Relaxed structures: SbGaSe2Te

Sheets with different numbers of (100) layers were taken from layered SbGaSe2Te, stacked as in the bulk. Indices refer to the conventional cell of the ordered crystal (C2/m). Each sheet stands free in vacuum, and its atoms and in-plane lattice relaxed.

SbGaSe2Te (C2/m), relaxed in vdW-DF-C09 (SIESTA):
{"group": "C2/m", "cell": {"a": 18.916, "b": 3.978, "c": 7.013, "beta": 96.35}, "sites": [["Ga", "4i", 0.1043, 0.5, 0.2013], ["Sb", "4i", 0.108, 0, 0.7024], ["Se", "4i", 0.1768, 0, 0.3673], ["Se", "4i", 0.1845, 0.5, 0.9172], ["Te", "2a", 0, 0, 0], ["Te", "2d", 0, 0.5, 0.5]]}

A sheet of SbGaSe2Te (C2/m), 1 layer, unstable to distortion according to a learned potential, relaxed in vdW-DF-C09 (SIESTA):
10
Lattice="6.9619 0 0 0 3.9316 0 0 0 19.9013" pbc="T T F"
Se 0.934 1.966 6.446
Se 4.799 0 6.616
Sb 2.29 0 7.879
Ga 5.775 1.966 7.99
Te 0 0 9.951
Te 3.481 1.966 9.951
Ga 1.187 1.966 11.911
Sb 4.672 0 12.022
Se 2.163 0 13.286
Se 6.028 1.966 13.456

A sheet of SbGaSe2Te (C2/m), 2 layers, relaxed in vdW-DF-C09 (SIESTA):
20
Lattice="6.6608 0 0 0 3.9501 0 0 0 29.2875" pbc="T T F"
Se 4.166 0 5.479
Se 0.884 1.975 5.584
Ga 5.313 1.975 6.802
Sb 1.96 0 7.197
Te 5.869 0 8.73
Te 2.349 1.975 9.853
Sb 4.23 0 11.373
Ga 1.109 1.975 12.226
Se 5.478 1.975 13.013
Se 2.181 0 13.342
Se 3.471 1.975 15.945
Se 0.175 0 16.274
Ga 4.543 0 17.062
Sb 1.423 1.975 17.914
Te 3.303 0 19.434
Te 6.444 1.975 20.558
Sb 3.692 1.975 22.09
Ga 0.339 0 22.485
Se 4.768 0 23.703
Se 1.487 1.975 23.809
